Crystal record: YIn4N5 (I4/mmm)

YIn4N5 was built from YSc4N5 (I4/mmm; itself made from ScN by substitution) by replacing Sc by In.

Method
Our DFT code relaxed the cell in r2SCAN, with our DFT code's soft PAW datasets, plane waves to 500 eV, Gaussian smearing of 0.1 eV. That geometry also served for the hybrid HSE06 (our DFT code). A copy was also relaxed with PBEsol (our DFT code) and the machine-learned potential PET-OMat-S.

Computing times, on virtual CPUs of a shared Intel Xeon (Granite Rapids) server
Method | k-points | One run
r2SCAN (our DFT code) | 9×9×9 | 2 min on 1 CPU
r2SCAN (VASP) | 9×9×9 | not given
PBEsol (our DFT code) | 9×9×9 | 73 s on 1 CPU
r2SCAN+rVV10 (VASP) | 9×9×9 | not given
HSE06 (our DFT code) | 5×5×5 | 72 s on 6 CPUs
PET-OMat-S | n/a | under 1 s on 1 CPU
One run is the wall time to compute the 10-atom cell from scratch, at fixed geometry with those k-points, plus any analysis of its bands, orbitals and charges, which differs between methods.

The density of states is a broadened average over interpolated bands, and can be 20% or more from the value at the Fermi level itself.

Structure
The crystal is tetragonal (I4/mmm). Its primitive cell in extended XYZ format, in Å:
10
Lattice="0 3.3516 0 -3.3516 0 0 1.6758 1.6758 11.6384" pbc="T T T"
N -1.676 1.676 9.231
N 0 3.352 6.969
N -1.676 1.676 4.669
N 0 3.352 2.407
N -1.676 1.676 0
In 0 3.352 9.249
In -1.676 1.676 6.963
In 0 3.352 4.676
In -1.676 1.676 2.389
Y 0 0 0

Properties
Property | r2SCAN | HSE06 | PBEsol | PET-OMat-S
Band gap (eV) | 0.30 | 0.78 | 0.00 | n/a
Formation energy (eV/atom) | −0.327 | n/a | −0.226 | −0.150
Volume per atom (Å³) | 13.07 | n/a | 12.96 | 13.46
Bulk modulus (GPa) | n/a | n/a | 172 | 156
Density of states at E_F (states/eV per atom) | n/a | n/a | 0.12 | n/a
Shear modulus (GPa) | n/a | n/a | 104 | 94

In r2SCAN the gap is indirect; the valence edge is mainly N p; the conduction edge is mainly In s and N s.

Stability
At 0 K, r2SCAN finds no imaginary vibration at the zone centre.